Crystal record: In5GaAl2P8 (Amm2)

In5GaAl2P8 was built from Ga3AlP4 (Pmm2; itself made from GaP by substitution) by replacing 83.3% of the Ga by In in an ordered pattern.

Method
We optimised the atoms and lattice with plane-wave PBE in VASP, keeping the symmetry. We then ran the hybrid HSE06@PBE (GPAW) on the result. For comparison we relaxed it with the machine-learned potential PET-OMat-S.

Computing times, on virtual CPUs of a shared server
Method | k-points | One run
PBE (VASP) | 4×4×4 | not given
HSE06@PBE (GPAW) | 3×3×2 | 4.8 min on 4 CPUs
PET-OMat-S | n/a | under 1 s on 1 CPU
One run is the wall time to compute the 16-atom cell from scratch, at fixed geometry with those k-points, plus any analysis of its bands, orbitals and charges, which differs between methods.

The formation energy's elemental references include orthorhombic P.

Structure
{"space_group": "Amm2 (No. 38)", "abc_angstrom": [8.174, 8.175, 11.578], "angles": [90, 90, 90], "sites": [["Al", "2a", 0, 0, 0.4997], ["Al", "2a", 0, 0, 0.9996], ["P", "4d", 0, 0.2512, 0.1112], ["P", "4c", 0.2494, 0, 0.8859], ["P", "4c", 0.236, 0, 0.3807], ["P", "4e", 0.5, 0.2382, 0.1221], ["In", "8f", 0.2451, 0.2505, 0.25], ["Ga", "2b", 0.5, 0, 0.001], ["In", "2b", 0.5, 0, 0.5001]]}

Properties
Band gap (eV): PBE gives 1.04, HSE06@PBE gives 1.74
Formation energy (eV/atom): PBE gives −0.340, PET-OMat-S gives −0.342
Volume per atom (Å³): PBE gives 24.18, PET-OMat-S gives 24.17
Bulk modulus (GPa): PET-OMat-S gives 66

In PBE the gap is direct in this ordered cell; the valence edge is mainly P p; the conduction edge is mainly P s and In s. The tight-binding model GFN1-xTB has no result, as it failed a test of convergence.

Stability
At 0 K, PET-OMat-S finds no imaginary vibration at the zone centre. Its PBE energy of mixing from Ga3AlP4 and In3AlP4 in the Pmm2 structure is +8 meV/atom.